Relaxed structures: In2Ga3N5

In In2Ga3N5, every In atom was replaced by Al or Sb. Each began in the structure of In2Ga3N5, and the atoms and the lattice relaxed within its symmetry.

Al2Ga3N5 (R3m), relaxed in PBEsol:
{"group": "R3m", "cell": {"a": 3.147, "c": 38.546}, "sites": [["Al", "3a", 0, 0, 0.4008], ["Al", "3a", 0, 0, 0.7992], ["Ga", "3a", 0, 0, 0.0011], ["Ga", "3a", 0, 0, 0.199], ["Ga", "3a", 0, 0, 0.5999], ["N", "3a", 0, 0, 0.0519], ["N", "3a", 0, 0, 0.2494], ["N", "3a", 0, 0, 0.45], ["N", "3a", 0, 0, 0.6504], ["N", "3a", 0, 0, 0.8482]]}
